Relaxed structures: SiO2

Films of SiO2 with (001) faces were cut to different thicknesses. Each has the bulk's composition, and bare surfaces. The in-plane lattice was held at the bulk's, and all atoms relaxed.

SiO2 (P43212), relaxed in PBEsol (Quantum ESPRESSO):
{"group": "P4_32_12", "cell": {"a": 7.51, "c": 9.1}, "sites": [["O", "8b", 0.0355, 0.6156, 0.3838], ["O", "8b", 0.11, 0.133, 0.7172], ["O", "8b", 0.1394, 0.8158, 0.6062], ["Si", "4a", 0.0752, 0.9248, 0.75], ["Si", "8b", 0.1261, 0.3354, 0.7744]]}

The (001) surface of SiO2 (P43212), 4.6 Å film, relaxed in PBEsol (Quantum ESPRESSO):
18
Lattice="7.5098 0 0 0 7.5098 0 0 0 17.4021" pbc="T T F"
O 0.052 3.008 6.616
O 4.934 3.16 7.529
O 2.733 4.797 7.629
Si 6.559 2.758 7.744
O 0.628 6.565 7.831
Si 2.189 6.258 7.88
O 3.137 7.437 8.289
O 6.5 1.232 8.428
Si 3.692 3.668 8.409
Si 7.447 0.087 8.993
O 2.745 2.523 8.974
O 6.892 3.827 9.113
Si 5.944 5.007 9.522
O 4.383 4.699 9.572
Si 2.804 0.997 9.658
O 6.487 6.467 9.773
O 1.179 0.595 9.873
O 3.806 0.747 10.786

The (001) surface of SiO2 (P43212), 9.1 Å film, relaxed in PBEsol (Quantum ESPRESSO):
36
Lattice="7.5098 0 0 0 7.5098 0 0 0 21.9634" pbc="T T F"
O 1.84 6.456 6.333
O 5.267 2.836 7.005
O 0.534 3.643 7.528
Si 2.725 6.072 7.498
Si 6.768 2.834 7.749
O 3.464 4.692 7.878
Si 4.311 3.382 8.194
O 6.8 1.294 8.325
O 3.252 7.108 8.633
O 3.413 2.276 8.97
O 5.742 3.854 9.087
Si 2.888 0.848 9.599
Si 7.201 0.55 9.69
O 6.684 6.492 9.663
O 1.299 0.734 9.957
Si 6.238 5.019 10.209
O 6.39 1.341 10.876
O 3.752 0.648 10.969
O 0.003 4.403 10.994
O 4.875 5.096 11.088
Si 5.026 1.264 11.754
O 2.456 4.489 12.006
O 4.58 2.737 12.3
Si 4.063 4.305 12.274
Si 0.867 4.603 12.364
O 5.523 0.099 12.876
O 0.341 6.031 12.993
O 0.503 3.353 13.331
O 4.465 5.049 13.639
Si 6.953 7.137 13.769
O 0.291 0.937 14.086
Si 4.497 6.589 14.214
O 3.221 7.398 14.435
Si 1.029 2.317 14.465
O 5.998 6.591 14.958
O 1.915 2.701 15.63
